Relaxed structures: MgY2SiO6

One point defect at a time was put into MgY2SiO6: Mg vacancy; Si vacancy; Mg-on-Y antisite. The perfect cell has 40 atoms. Its lattice was held, and the atoms relaxed.

MgY2SiO6 (R-3), relaxed in r2SCAN+D3(BJ):
{"group": "R-3", "cell": {"a": 5.287, "c": 12.565}, "sites": [["Mg", "3a", 0, 0, 0], ["O", "18f", 0.0263, 0.5902, 0.2474], ["Si", "3b", 0, 0, 0.5], ["Y", "6c", 0, 0, 0.2542]]}

A neutral Mg vacancy in MgY2SiO6 (R-3), 40-atom cell, spin-polarized, relaxed in r2SCAN:
{"group": "R-3", "cell": {"a": 10.613, "c": 12.615}, "sites": [["Mg", "9e", 0, 0.5, 0], ["O", "18f", 0.0046, 0.2123, 0.7612], ["O", "18f", 0.0194, 0.7242, 0.7446], ["O", "18f", 0.0414, 0.155, 0.4232], ["O", "18f", 0.0489, 0.8616, 0.9133], ["Si", "3b", 0, 0, 0.5], ["Si", "9d", 0, 0.5, 0.5], ["Y", "6c", 0, 0, 0.2097], ["Y", "18f", 0.0022, 0.5045, 0.7386]]}

A neutral Mg vacancy in MgY2SiO6 (R-3), 40-atom cell, spin-polarized, relaxed in PBEsol:
{"group": "R-3", "cell": {"a": 10.611, "c": 12.565}, "sites": [["Mg", "9e", 0, 0.5, 0], ["O", "18f", 0.0052, 0.2111, 0.7607], ["O", "18f", 0.0198, 0.7229, 0.7444], ["O", "18f", 0.0403, 0.1559, 0.4232], ["O", "18f", 0.0473, 0.8606, 0.9137], ["Si", "3b", 0, 0, 0.5], ["Si", "9d", 0, 0.5, 0.5], ["Y", "6c", 0, 0, 0.2089], ["Y", "18f", 0.0005, 0.5035, 0.7386]]}

A neutral Mg vacancy in MgY2SiO6 (R-3), 40-atom cell, spin-polarized, relaxed in r2SCAN+D3(BJ):
{"group": "R-3", "cell": {"a": 10.574, "c": 12.565}, "sites": [["Mg", "9e", 0, 0.5, 0], ["O", "18f", 0.0045, 0.2127, 0.7609], ["O", "18f", 0.0187, 0.7242, 0.7451], ["O", "18f", 0.0417, 0.1552, 0.423], ["O", "18f", 0.0494, 0.8628, 0.9136], ["Si", "3b", 0, 0, 0.5], ["Si", "9d", 0, 0.5, 0.5], ["Y", "6c", 0, 0, 0.211], ["Y", "18f", 0.0025, 0.5046, 0.7393]]}

A neutral Si vacancy in MgY2SiO6 (R-3), 40-atom cell, spin-polarized, relaxed in r2SCAN:
{"group": "R-3", "cell": {"a": 10.613, "c": 12.615}, "sites": [["Mg", "3a", 0, 0, 0], ["Mg", "9e", 0, 0.5, 0], ["O", "18f", 0.0038, 0.7193, 0.7609], ["O", "18f", 0.0124, 0.2121, 0.7527], ["O", "18f", 0.0283, 0.1685, 0.422], ["O", "18f", 0.0654, 0.8759, 0.9219], ["Si", "9d", 0, 0.5, 0.5], ["Y", "6c", 0, 0, 0.2913], ["Y", "18f", 0.0159, 0.5132, 0.7574]]}

A neutral Si vacancy in MgY2SiO6 (R-3), 40-atom cell, spin-polarized, relaxed in PBEsol:
{"group": "R-3", "cell": {"a": 10.611, "c": 12.565}, "sites": [["Mg", "3a", 0, 0, 0], ["Mg", "9e", 0, 0.5, 0], ["O", "18f", 0.0036, 0.7176, 0.7615], ["O", "18f", 0.0123, 0.2087, 0.7538], ["O", "18f", 0.0293, 0.1713, 0.4233], ["O", "18f", 0.0644, 0.8725, 0.9239], ["Si", "9d", 0, 0.5, 0.5], ["Y", "6c", 0, 0, 0.2992], ["Y", "18f", 0.0142, 0.5111, 0.7587]]}

A neutral Si vacancy in MgY2SiO6 (R-3), 40-atom cell, spin-polarized, relaxed in r2SCAN+D3(BJ):
{"group": "R-3", "cell": {"a": 10.574, "c": 12.565}, "sites": [["Mg", "3a", 0, 0, 0], ["Mg", "9e", 0, 0.5, 0], ["O", "18f", 0.0042, 0.7197, 0.7601], ["O", "18f", 0.0124, 0.213, 0.7522], ["O", "18f", 0.0293, 0.1679, 0.4225], ["O", "18f", 0.0647, 0.8763, 0.9213], ["Si", "9d", 0, 0.5, 0.5], ["Y", "6c", 0, 0, 0.2894], ["Y", "18f", 0.0148, 0.5125, 0.7567]]}

A neutral Mg-on-Y antisite in MgY2SiO6 (R-3), 40-atom cell, relaxed in r2SCAN:
{"group": "R3", "cell": {"a": 10.613, "c": 12.615}, "sites": [["Mg", "3a", 0, 0, 0.0028], ["Mg", "3a", 0, 0, 0.2865], ["Mg", "9b", 0.0057, 0.5048, 0.9984], ["O", "9b", 0.0076, 0.7125, 0.7586], ["O", "9b", 0.011, 0.2151, 0.754], ["O", "9b", 0.0346, 0.1528, 0.4232], ["O", "9b", 0.0473, 0.3757, 0.9067], ["O", "9b", 0.0582, 0.8707, 0.9163], ["O", "9b", 0.1464, 0.6832, 0.9125], ["O", "9b", 0.1523, 0.1186, 0.5841], ["O", "9b", 0.1909, 0.0588, 0.0737], ["Si", "3a", 0, 0, 0.5029], ["Si", "9b", 0.1689, 0.3392, 0.8326], ["Y", "3a", 0, 0, 0.7411], ["Y", "9b", 0.0046, 0.5002, 0.7469], ["Y", "9b", 0.167, 0.3369, 0.5821]]}

A neutral Mg-on-Y antisite in MgY2SiO6 (R-3), 40-atom cell, relaxed in PBEsol:
{"group": "R3", "cell": {"a": 10.611, "c": 12.565}, "sites": [["Mg", "3a", 0, 0, 0.0028], ["Mg", "3a", 0, 0, 0.2851], ["Mg", "9b", 0.0055, 0.505, 0.9983], ["O", "9b", 0.0078, 0.7113, 0.7583], ["O", "9b", 0.0105, 0.2137, 0.7544], ["O", "9b", 0.0343, 0.1534, 0.4237], ["O", "9b", 0.0467, 0.3748, 0.9074], ["O", "9b", 0.0569, 0.8692, 0.9169], ["O", "9b", 0.1475, 0.6835, 0.9129], ["O", "9b", 0.1519, 0.1194, 0.5852], ["O", "9b", 0.1915, 0.0576, 0.0729], ["Si", "3a", 0, 0, 0.5033], ["Si", "9b", 0.1689, 0.339, 0.8324], ["Y", "3a", 0, 0, 0.7406], ["Y", "9b", 0.0038, 0.4996, 0.745], ["Y", "9b", 0.1668, 0.3367, 0.5819]]}

A neutral Mg-on-Y antisite in MgY2SiO6 (R-3), 40-atom cell, relaxed in r2SCAN+D3(BJ):
{"group": "R3", "cell": {"a": 10.574, "c": 12.565}, "sites": [["Mg", "3a", 0, 0, 0.0027], ["Mg", "3a", 0, 0, 0.2859], ["Mg", "9b", 0.0056, 0.5047, 0.9985], ["O", "9b", 0.0075, 0.7129, 0.7583], ["O", "9b", 0.0109, 0.2155, 0.7536], ["O", "9b", 0.0352, 0.1532, 0.4231], ["O", "9b", 0.0476, 0.376, 0.9068], ["O", "9b", 0.0582, 0.8714, 0.916], ["O", "9b", 0.1459, 0.6827, 0.9124], ["O", "9b", 0.1528, 0.1183, 0.584], ["O", "9b", 0.1903, 0.0588, 0.0739], ["Si", "3a", 0, 0, 0.5028], ["Si", "9b", 0.1689, 0.3392, 0.8326], ["Y", "3a", 0, 0, 0.7421], ["Y", "9b", 0.0046, 0.5003, 0.7475], ["Y", "9b", 0.1669, 0.3367, 0.5821]]}
